Relaxed structures from a DFT study of Ru on Si's site in Si (Fd-3m); neutral

They can include metastable forms, forms that only their symmetry keeps from distorting, and reference structures, such as a clean host or a free molecule. Many lattices were held, and may come from another functional.

A supercell with the defect (1 Ru and 63 Si atoms), relaxed in r2SCAN:
64
Lattice="0 0 10.8796 0 -10.8796 0 10.8796 0 0" pbc="T T T"
Ru 0.68 -10.2 0.68
Si 6.12 -10.2 0.68
Si 3.396 -7.484 0.688
Si 8.844 -7.484 0.673
Si 0.68 -4.76 0.68
Si 6.12 -4.76 0.68
Si 3.396 -2.036 0.673
Si 8.844 -2.036 0.688
Si 10.22 -8.86 2.02
Si 4.761 -8.84 2.04
Si 2.04 -6.118 2.04
Si 7.481 -6.121 2.041
Si 4.758 -3.398 2.041
Si 10.2 -3.402 2.04
Si 2.02 -0.66 2.02
Si 7.478 -0.68 2.04
Si 3.396 -10.192 3.396
Si 8.844 -10.207 3.396
Si 0.687 -7.484 3.396
Si 6.121 -7.481 3.399
Si 3.399 -4.759 3.399
Si 8.841 -4.761 3.399
Si 0.673 -2.036 3.396
Si 6.119 -2.039 3.399
Si 2.04 -8.84 4.762
Si 7.481 -8.838 4.758
Si 4.76 -6.12 4.76
Si 10.198 -6.122 4.758
Si 2.041 -3.398 4.758
Si 7.48 -3.4 4.76
Si 4.758 -0.681 4.758
Si 10.2 -0.68 4.762
Si 0.68 -10.2 6.12
Si 6.12 -10.2 6.12
Si 3.399 -7.481 6.121
Si 8.841 -7.481 6.119
Si 0.68 -4.76 6.12
Si 6.12 -4.76 6.12
Si 3.399 -2.039 6.119
Si 8.841 -2.039 6.121
Si 4.758 -8.839 7.482
Si 10.2 -8.84 7.478
Si 2.041 -6.121 7.482
Si 7.48 -6.12 7.48
Si 4.76 -3.4 7.48
Si 10.199 -3.398 7.482
Si 2.04 -0.68 7.478
Si 7.481 -0.681 7.482
Si 3.396 -10.207 8.844
Si 8.844 -10.192 8.844
Si 0.673 -7.484 8.844
Si 6.119 -7.481 8.841
Si 3.399 -4.761 8.841
Si 8.841 -4.759 8.841
Si 0.687 -2.036 8.844
Si 6.121 -2.039 8.841
Si 2.02 -8.86 10.22
Si 7.478 -8.84 10.2
Si 4.758 -6.122 10.199
Si 10.2 -6.118 10.2
Si 2.04 -3.402 10.2
Si 7.482 -3.398 10.199
Si 4.761 -0.68 10.2
Si 10.22 -0.66 10.22

A supercell with the defect (1 Ru and 215 Si atoms), relaxed in r2SCAN:
216
Lattice="0 0 16.3194 0 -16.3194 0 16.3194 0 0" pbc="T T T"
Ru 0.68 -15.64 0.68
Si 6.119 -15.64 0.68
Si 11.561 -15.64 0.68
Si 3.395 -12.925 0.687
Si 8.84 -12.92 0.68
Si 14.285 -12.925 0.672
Si 0.68 -10.201 0.68
Si 6.118 -10.202 0.681
Si 11.561 -10.202 0.678
Si 3.4 -7.48 0.68
Si 8.84 -7.48 0.68
Si 14.28 -7.48 0.68
Si 0.68 -4.759 0.68
Si 6.118 -4.758 0.678
Si 11.561 -4.758 0.681
Si 3.395 -2.035 0.672
Si 8.84 -2.04 0.68
Si 14.285 -2.035 0.687
Si 4.761 -14.279 2.041
Si 10.2 -14.28 2.039
Si 15.661 -14.301 2.019
Si 2.04 -11.558 2.041
Si 7.48 -11.559 2.04
Si 12.922 -11.562 2.04
Si 4.759 -8.839 2.04
Si 10.2 -8.84 2.04
Si 15.64 -8.84 2.039
Si 2.039 -6.119 2.039
Si 7.479 -6.119 2.04
Si 12.919 -6.12 2.04
Si 4.757 -3.397 2.04
Si 10.199 -3.4 2.04
Si 15.638 -3.401 2.041
Si 2.018 -0.658 2.019
Si 7.479 -0.679 2.039
Si 12.918 -0.68 2.041
Si 3.395 -15.632 3.394
Si 8.84 -15.64 3.4
Si 14.285 -15.647 3.394
Si 0.688 -12.925 3.394
Si 6.121 -12.92 3.4
Si 11.562 -12.921 3.398
Si 3.4 -10.199 3.4
Si 8.84 -10.2 3.399
Si 14.281 -10.202 3.398
Si 0.68 -7.48 3.4
Si 6.12 -7.479 3.399
Si 11.56 -7.48 3.399
Si 3.398 -4.758 3.398
Si 8.839 -4.76 3.399
Si 14.28 -4.761 3.4
Si 0.673 -2.035 3.394
Si 6.118 -2.039 3.398
Si 11.559 -2.04 3.4
Si 2.04 -14.279 4.762
Si 7.48 -14.279 4.76
Si 12.922 -14.279 4.757
Si 4.759 -11.56 4.759
Si 10.201 -11.56 4.759
Si 15.639 -11.562 4.757
Si 2.04 -8.839 4.76
Si 7.479 -8.839 4.76
Si 12.92 -8.841 4.759
Si 4.759 -6.118 4.759
Si 10.199 -6.119 4.76
Si 15.639 -6.12 4.76
Si 2.039 -3.397 4.757
Si 7.478 -3.399 4.759
Si 12.92 -3.399 4.759
Si 4.757 -0.68 4.757
Si 10.199 -0.68 4.76
Si 15.638 -0.68 4.762
Si 0.68 -15.64 6.119
Si 6.118 -15.638 6.118
Si 11.561 -15.641 6.118
Si 3.4 -12.92 6.12
Si 8.84 -12.92 6.119
Si 14.281 -12.921 6.118
Si 0.682 -10.202 6.118
Si 6.119 -10.2 6.119
Si 11.56 -10.2 6.119
Si 3.4 -7.479 6.119
Si 8.84 -7.48 6.119
Si 14.28 -7.48 6.119
Si 0.679 -4.758 6.118
Si 6.119 -4.759 6.119
Si 11.56 -4.76 6.119
Si 3.398 -2.039 6.118
Si 8.839 -2.04 6.119
Si 14.28 -2.04 6.12
Si 4.759 -14.279 7.48
Si 10.2 -14.279 7.479
Si 15.64 -14.28 7.48
Si 2.04 -11.559 7.48
Si 7.479 -11.56 7.48
Si 12.92 -11.56 7.479
Si 4.759 -8.839 7.48
Si 10.2 -8.84 7.48
Si 15.639 -8.84 7.479
Si 2.04 -6.119 7.479
Si 7.479 -6.119 7.48
Si 12.92 -6.119 7.48
Si 4.759 -3.399 7.479
Si 10.199 -3.399 7.48
Si 15.639 -3.4 7.48
Si 2.039 -0.679 7.48
Si 7.479 -0.68 7.479
Si 12.919 -0.68 7.48
Si 3.4 -15.64 8.839
Si 8.84 -15.64 8.839
Si 14.28 -15.64 8.839
Si 0.68 -12.92 8.839
Si 6.12 -12.92 8.84
Si 11.56 -12.92 8.839
Si 3.4 -10.2 8.84
Si 8.84 -10.2 8.839
Si 14.28 -10.2 8.839
Si 0.68 -7.48 8.839
Si 6.12 -7.48 8.839
Si 11.56 -7.48 8.839
Si 3.4 -4.76 8.839
Si 8.84 -4.76 8.839
Si 14.28 -4.76 8.84
Si 0.68 -2.04 8.839
Si 6.12 -2.04 8.839
Si 11.56 -2.04 8.84
Si 2.039 -14.28 10.2
Si 7.479 -14.279 10.201
Si 12.919 -14.279 10.2
Si 4.759 -11.56 10.201
Si 10.199 -11.56 10.2
Si 15.639 -11.559 10.2
Si 2.04 -8.84 10.201
Si 7.479 -8.84 10.2
Si 12.92 -8.839 10.2
Si 4.759 -6.119 10.2
Si 10.2 -6.119 10.2
Si 15.639 -6.119 10.201
Si 2.04 -3.4 10.2
Si 7.479 -3.399 10.2
Si 12.92 -3.399 10.201
Si 4.759 -0.68 10.2
Si 10.2 -0.68 10.201
Si 15.64 -0.679 10.2
Si 0.68 -15.64 11.56
Si 6.118 -15.641 11.561
Si 11.561 -15.638 11.561
Si 3.398 -12.921 11.561
Si 8.839 -12.92 11.56
Si 14.28 -12.92 11.559
Si 0.679 -10.202 11.561
Si 6.119 -10.2 11.56
Si 11.56 -10.2 11.56
Si 3.4 -7.48 11.56
Si 8.84 -7.48 11.56
Si 14.28 -7.479 11.56
Si 0.682 -4.758 11.561
Si 6.119 -4.76 11.56
Si 11.56 -4.759 11.56
Si 3.4 -2.04 11.559
Si 8.84 -2.04 11.56
Si 14.281 -2.039 11.561
Si 4.757 -14.279 12.923
Si 10.199 -14.279 12.92
Si 15.638 -14.279 12.918
Si 2.039 -11.562 12.923
Si 7.478 -11.56 12.921
Si 12.92 -11.56 12.921
Si 4.759 -8.841 12.921
Si 10.199 -8.839 12.92
Si 15.639 -8.839 12.92
Si 2.04 -6.12 12.92
Si 7.479 -6.119 12.92
Si 12.92 -6.118 12.921
Si 4.759 -3.399 12.921
Si 10.201 -3.399 12.921
Si 15.639 -3.397 12.923
Si 2.04 -0.68 12.918
Si 7.48 -0.68 12.92
Si 12.922 -0.68 12.923
Si 3.395 -15.647 14.285
Si 8.84 -15.64 14.279
Si 14.285 -15.632 14.285
Si 0.673 -12.925 14.285
Si 6.118 -12.921 14.281
Si 11.559 -12.92 14.279
Si 3.398 -10.202 14.281
Si 8.839 -10.2 14.28
Si 14.28 -10.199 14.279
Si 0.68 -7.48 14.279
Si 6.12 -7.48 14.28
Si 11.56 -7.479 14.28
Si 3.4 -4.761 14.279
Si 8.84 -4.76 14.28
Si 14.281 -4.758 14.281
Si 0.688 -2.035 14.285
Si 6.121 -2.04 14.279
Si 11.562 -2.039 14.281
Si 7.479 -14.28 15.64
Si 12.918 -14.279 15.639
Si 4.757 -11.562 15.64
Si 10.199 -11.559 15.639
Si 15.638 -11.558 15.639
Si 2.039 -8.84 15.64
Si 7.479 -8.84 15.64
Si 12.919 -8.839 15.639
Si 4.759 -6.12 15.639
Si 10.2 -6.119 15.64
Si 15.64 -6.119 15.64
Si 2.04 -3.401 15.639
Si 7.48 -3.4 15.639
Si 12.922 -3.397 15.64
Si 4.761 -0.68 15.639
Si 10.2 -0.679 15.64
Si 2.018 -14.301 15.661
Si 15.661 -0.658 15.661

A supercell with the defect (1 Ru and 63 Si atoms), relaxed in HSE06 with r2SCAN's correction to the forces for the k-mesh:
64
Lattice="0 0 10.8634 0 -10.8634 0 10.8634 0 0" pbc="T T T"
Ru 0.683 -10.188 0.675
Si 6.112 -10.185 0.678
Si 3.391 -7.474 0.687
Si 8.832 -7.475 0.672
Si 0.68 -4.754 0.678
Si 6.112 -4.754 0.678
Si 3.392 -2.034 0.67
Si 8.832 -2.033 0.687
Si 4.753 -8.825 2.038
Si 10.207 -8.849 2.014
Si 2.035 -6.108 2.039
Si 7.47 -6.112 2.039
Si 4.75 -3.392 2.039
Si 10.183 -3.395 2.038
Si 2.016 -0.658 2.017
Si 7.466 -0.677 2.039
Si 3.391 -10.177 3.389
Si 8.832 -10.191 3.389
Si 0.686 -7.475 3.389
Si 6.112 -7.47 3.393
Si 3.395 -4.753 3.393
Si 8.828 -4.754 3.393
Si 0.671 -2.033 3.389
Si 6.111 -2.037 3.393
Si 2.035 -8.825 4.755
Si 7.47 -8.824 4.752
Si 4.751 -6.109 4.754
Si 10.182 -6.112 4.752
Si 2.037 -3.391 4.751
Si 7.467 -3.393 4.754
Si 4.749 -0.679 4.751
Si 10.182 -0.677 4.755
Si 0.68 -10.185 6.11
Si 6.112 -10.186 6.109
Si 3.395 -7.471 6.111
Si 8.828 -7.47 6.109
Si 0.68 -4.754 6.109
Si 6.112 -4.754 6.11
Si 3.395 -2.037 6.108
Si 8.829 -2.037 6.111
Si 4.75 -8.825 7.471
Si 10.183 -8.825 7.468
Si 2.037 -6.112 7.472
Si 7.467 -6.109 7.47
Si 4.752 -3.394 7.47
Si 10.183 -3.392 7.471
Si 2.036 -0.678 7.468
Si 7.47 -0.679 7.472
Si 3.392 -10.193 8.829
Si 8.832 -10.177 8.831
Si 0.671 -7.474 8.831
Si 6.111 -7.471 8.826
Si 3.395 -4.755 8.826
Si 8.829 -4.753 8.826
Si 0.688 -2.034 8.83
Si 6.113 -2.037 8.826
Si 2.016 -8.846 10.205
Si 7.466 -8.825 10.186
Si 4.749 -6.112 10.184
Si 10.183 -6.108 10.186
Si 2.036 -3.396 10.185
Si 7.47 -3.391 10.184
Si 4.754 -0.678 10.185
Si 10.204 -0.658 10.205

A supercell with the defect (1 Ru and 63 Si atoms), relaxed in PBEsol with r2SCAN's correction to the forces for the k-mesh:
64
Lattice="0 0 10.8716 0 -10.8716 0 10.8716 0 0" pbc="T T T"
Ru 0.677 -10.19 0.682
Si 6.116 -10.193 0.678
Si 3.392 -7.482 0.685
Si 8.841 -7.482 0.67
Si 0.681 -4.757 0.678
Si 6.116 -4.757 0.68
Si 3.392 -2.033 0.672
Si 8.841 -2.033 0.685
Si 10.217 -8.858 2.013
Si 4.757 -8.833 2.039
Si 2.038 -6.113 2.038
Si 7.476 -6.117 2.04
Si 4.752 -3.393 2.041
Si 10.192 -3.398 2.039
Si 7.472 -0.679 2.039
Si 2.008 -0.649 2.01
Si 3.392 -10.186 3.389
Si 8.841 -10.202 3.39
Si 0.689 -7.482 3.39
Si 6.117 -7.477 3.395
Si 3.397 -4.756 3.396
Si 8.835 -4.758 3.395
Si 0.674 -2.033 3.389
Si 6.115 -2.038 3.396
Si 2.038 -8.833 4.758
Si 7.476 -8.831 4.754
Si 4.756 -6.115 4.757
Si 10.19 -6.117 4.754
Si 2.039 -3.394 4.755
Si 7.474 -3.397 4.757
Si 4.753 -0.68 4.755
Si 10.192 -0.679 4.758
Si 0.681 -10.193 6.114
Si 6.116 -10.192 6.114
Si 3.397 -7.476 6.115
Si 8.836 -7.477 6.113
Si 0.679 -4.757 6.114
Si 6.116 -4.757 6.114
Si 3.397 -2.038 6.114
Si 8.835 -2.038 6.115
Si 4.752 -8.83 7.478
Si 10.192 -8.833 7.473
Si 2.039 -6.116 7.477
Si 7.474 -6.115 7.475
Si 4.756 -3.397 7.475
Si 10.189 -3.393 7.478
Si 2.037 -0.678 7.474
Si 7.475 -0.68 7.477
Si 3.392 -10.199 8.839
Si 8.841 -10.186 8.838
Si 0.674 -7.482 8.838
Si 6.115 -7.476 8.834
Si 3.397 -4.758 8.833
Si 8.835 -4.756 8.834
Si 0.687 -2.033 8.839
Si 6.117 -2.038 8.833
Si 2.008 -8.862 10.222
Si 7.472 -8.833 10.192
Si 4.753 -6.116 10.192
Si 10.192 -6.113 10.192
Si 2.037 -3.397 10.193
Si 7.475 -3.394 10.192
Si 4.756 -0.678 10.193
Si 10.221 -0.649 10.222
